Relaxed structures: SnO

In a sheet of SnO, every Sn atom was replaced by Ni or Cu. Each began in the structure of SnO, and the atoms and the in-plane lattice relaxed within its symmetry.

A sheet of SnO, relaxed in PBEsol (Quantum ESPRESSO) (doubtful):
4
Lattice="3.3451 0 0 0 3.7552 0 0 0 15.69" pbc="T T F"
Sn 0 2.01 6.507
O 1.673 0.807 7.163
O 0 2.684 8.527
Sn 1.673 0.132 9.183

A sheet of NiO, spin-polarized, relaxed in PBEsol (Quantum ESPRESSO):
4
Lattice="2.6693 0 0 0 2.6693 0 0 0 15.4912" pbc="T T F"
O 1.335 0.334 6.16
Ni 0 1.668 6.207
Ni 1.335 0.334 9.284
O 0 1.668 9.331

A sheet of CuO, relaxed in PBEsol (Quantum ESPRESSO):
4
Lattice="2.7301 0 0 0 2.7301 0 0 0 15.5847" pbc="T T F"
O 1.365 0.341 6.375
Cu 0 1.706 6.399
Cu 1.365 0.341 9.186
O 0 1.706 9.209

A sheet of NiO, held on the lattice of SnO, spin-polarized, relaxed in PBEsol (Quantum ESPRESSO):
4
Lattice="3.3451 0 0 0 3.762 0 0 0 15.69" pbc="T T F"
O 1.673 1.143 7.076
Ni 0 1.679 7.371
Ni 1.673 3.56 8.319
O 0 3.024 8.614
